Relaxed structures: NbN

In NbN, every Nb atom was replaced by Ti, V or Cr. Each began in the structure of NbN, and the atoms and the lattice relaxed within its symmetry.

CrN (Fm-3m), held on the lattice of NbN, spin-polarized, relaxed in PBEsol (VASP):
{"group": "Fm-3m", "cell": {"a": 4.378}, "sites": [["Cr", "4b", 0, 0, 0.5], ["N", "4a", 0, 0, 0]]}
